Relaxed structures: Cd2OS

The amount of N in Cd2OS was varied, by putting it in place of one O atom in cells of 36 and 16 atoms. In each cell the atoms and the lattice relaxed.

Cd2OS (P3m1), relaxed in SG4 (VASP):
{"group": "P3m1", "cell": {"a": 3.85, "c": 6.326}, "sites": [["Cd", "1a", 0, 0, 0.9984], ["Cd", "1c", "2/3", "1/3", 0.5658], ["O", "1a", 0, 0, 0.6526], ["S", "1c", "2/3", "1/3", 0.1669]]}

Cd2OS (P3m1), relaxed in r2SCAN+D3(BJ) (our DFT code):
{"group": "P3m1", "cell": {"a": 3.839, "c": 6.334}, "sites": [["Cd", "1a", 0, 0, 0.9965], ["Cd", "1c", "2/3", "1/3", 0.5663], ["O", "1a", 0, 0, 0.6531], ["S", "1c", "2/3", "1/3", 0.1678]]}

Cd2OS (P3m1), relaxed in HSE12 (our DFT code):
{"group": "P3m1", "cell": {"a": 3.865, "c": 6.327}, "sites": [["Cd", "1a", 0, 0, 0.9993], ["Cd", "1c", "2/3", "1/3", 0.5644], ["O", "1a", 0, 0, 0.6547], ["S", "1c", "2/3", "1/3", 0.1652]]}

Cd2OS (P3m1), relaxed in HSE06 (our DFT code):
{"group": "P3m1", "cell": {"a": 3.875, "c": 6.336}, "sites": [["Cd", "1a", 0, 0, 0.9995], ["Cd", "1c", "2/3", "1/3", 0.5644], ["O", "1a", 0, 0, 0.6546], ["S", "1c", "2/3", "1/3", 0.1651]]}

N substituting for O in Cd2OS (P3m1), 11.1% N, spin-polarized, relaxed in r2SCAN (our DFT code):
{"group": "R3m", "cell": {"a": 11.481, "c": 19.312}, "sites": [["Cd", "3a", 0, 0, 0.3399], ["Cd", "3a", 0, 0, 0.6685], ["Cd", "3a", 0, 0, 0.9992], ["Cd", "9b", 0.2143, 0.1071, 0.4796], ["Cd", "9b", 0.2216, 0.4432, 0.4772], ["Cd", "9b", 0.2218, 0.1109, 0.1433], ["Cd", "18c", 0.0045, 0.3346, 0.0026], ["N", "3a", 0, 0, 0.4502], ["O", "3a", 0, 0, 0.1121], ["O", "3a", 0, 0, 0.7818], ["O", "18c", 0.0012, 0.334, 0.7816], ["S", "9b", 0.2188, 0.1094, 0.2745], ["S", "9b", 0.2209, 0.4418, 0.2797], ["S", "9b", 0.2212, 0.4423, 0.6099]]}

N substituting for O in Cd2OS (P3m1), 11.1% N, spin-polarized, relaxed in PBEsol (our DFT code):
{"group": "R3m", "cell": {"a": 11.38, "c": 19.246}, "sites": [["Cd", "3a", 0, 0, 0.0019], ["Cd", "3a", 0, 0, 0.3329], ["Cd", "3a", 0, 0, 0.673], ["Cd", "9b", 0.2139, 0.1069, 0.8129], ["Cd", "9b", 0.2216, 0.4432, 0.8108], ["Cd", "9b", 0.2219, 0.111, 0.4769], ["Cd", "18c", 0.0042, 0.3345, 0.3361], ["N", "3a", 0, 0, 0.783], ["O", "3a", 0, 0, 0.115], ["O", "3a", 0, 0, 0.4456], ["O", "18c", 0.001, 0.3341, 0.1149], ["S", "9b", 0.2189, 0.1095, 0.6078], ["S", "9b", 0.2209, 0.4418, 0.6124], ["S", "9b", 0.2212, 0.4424, 0.943]]}

N substituting for O in Cd2OS (P3m1), 11.1% N, spin-polarized, relaxed in r2SCAN+D3(BJ) (our DFT code):
{"group": "R3m", "cell": {"a": 11.417, "c": 19.252}, "sites": [["Cd", "3a", 0, 0, 0.002], ["Cd", "3a", 0, 0, 0.3322], ["Cd", "3a", 0, 0, 0.6736], ["Cd", "9b", 0.2145, 0.1073, 0.8132], ["Cd", "9b", 0.2215, 0.4431, 0.8105], ["Cd", "9b", 0.2217, 0.1108, 0.4765], ["Cd", "18c", 0.0051, 0.3348, 0.3361], ["N", "3a", 0, 0, 0.7839], ["O", "3a", 0, 0, 0.1153], ["O", "3a", 0, 0, 0.4451], ["O", "18c", 0.0012, 0.3342, 0.115], ["S", "9b", 0.2184, 0.1092, 0.6073], ["S", "9b", 0.2208, 0.4416, 0.6129], ["S", "9b", 0.221, 0.4419, 0.9429]]}

N substituting for O in Cd2OS (P3m1), 25% N, relaxed in r2SCAN (our DFT code):
16
Lattice="-1.8955 3.293 6.5129 1.904 -3.288 6.5129 3.7915 6.5764 0.005" pbc="T T T"
Cd 3.771 6.564 0.131
O 1.888 3.305 2.241
N 3.781 6.57 2.257
Cd -0.005 2.132 2.815
Cd 1.946 5.511 2.885
S 3.809 2.199 5.343
S 1.926 -1.121 5.387
S -0.007 2.228 5.387
S 1.882 5.474 5.472
Cd 0.036 0.021 6.543
Cd 3.775 0.038 6.592
Cd 1.921 3.25 6.592
O 0.014 0.008 8.716
O 1.91 3.276 8.754
Cd -0.052 2.223 9.328
Cd 1.901 5.485 9.292

N substituting for O in Cd2OS (P3m1), 25% N, relaxed in PBEsol (our DFT code):
16
Lattice="-1.8807 3.2669 6.4758 1.8888 -3.2622 6.4758 3.7574 6.5221 0.0047" pbc="T T T"
Cd 3.738 6.511 0.134
O 1.87 3.278 2.23
N 3.746 6.516 2.246
Cd -0.007 2.107 2.803
Cd 1.933 5.469 2.873
S 3.778 2.181 5.31
S 1.912 -1.116 5.351
S -0.01 2.214 5.351
S 1.862 5.428 5.433
Cd 0.037 0.021 6.501
Cd 3.743 0.038 6.554
Cd 1.904 3.222 6.554
O 0.015 0.009 8.665
O 1.893 3.247 8.706
Cd 1.883 5.44 9.244
Cd -0.059 2.207 9.279

N substituting for O in Cd2OS (P3m1), 25% N, relaxed in SG4 (VASP):
16
Lattice="-1.8883 3.2792 6.4914 1.8958 -3.2749 6.4914 3.7722 6.5473 0.0044" pbc="T T T"
Cd 3.75 6.534 0.136
O 1.875 3.292 2.239
N 3.761 6.541 2.257
Cd -0.006 2.117 2.81
Cd 1.94 5.489 2.884
S 3.795 2.191 5.319
S 1.92 -1.124 5.365
S -0.013 2.224 5.365
S 1.868 5.448 5.451
Cd 0.038 0.022 6.509
Cd 3.755 0.041 6.565
Cd 1.913 3.231 6.565
O 0.017 0.01 8.687
O 1.9 3.257 8.73
Cd -0.058 2.215 9.301
Cd 1.891 5.461 9.26

N substituting for O in Cd2OS (P3m1), 25% N, relaxed in r2SCAN+D3(BJ) (our DFT code):
16
Lattice="-1.8831 3.2731 6.4905 1.893 -3.2673 6.4905 3.7761 6.5404 0.0058" pbc="T T T"
Cd 3.752 6.527 0.136
O 1.877 3.288 2.236
N 3.762 6.533 2.255
Cd -0.003 2.121 2.807
Cd 1.938 5.479 2.887
S 3.795 2.191 5.312
S 1.92 -1.115 5.362
S -0.006 2.221 5.362
S 1.874 5.442 5.455
Cd 0.039 0.022 6.518
Cd 3.752 0.047 6.572
Cd 1.917 3.226 6.572
O 0.016 0.009 8.684
O 1.903 3.255 8.727
Cd -0.048 2.21 9.298
Cd 1.897 5.455 9.254

N substituting for O in Cd2OS (P3m1), 25% N, relaxed in HSE06 (our DFT code):
16
Lattice="-1.912 3.3023 6.5143 1.9039 -3.307 6.5143 3.7823 6.5899 -0.0047" pbc="T T T"
Cd 1.874 3.327 0.07
Cd 3.772 6.584 0.116
O 1.89 3.307 2.229
N 3.776 6.586 2.24
Cd -0.005 2.134 2.815
Cd 1.943 5.528 2.866
S 1.908 -1.132 5.396
S -0.026 2.219 5.396
S 3.791 2.189 5.359
S 1.854 5.476 5.459
Cd 0.015 0.009 6.547
Cd 1.906 3.262 6.584
O 0.003 0.002 8.715
O 1.897 3.286 8.743
Cd -0.066 2.231 9.329
Cd 1.883 5.493 9.305
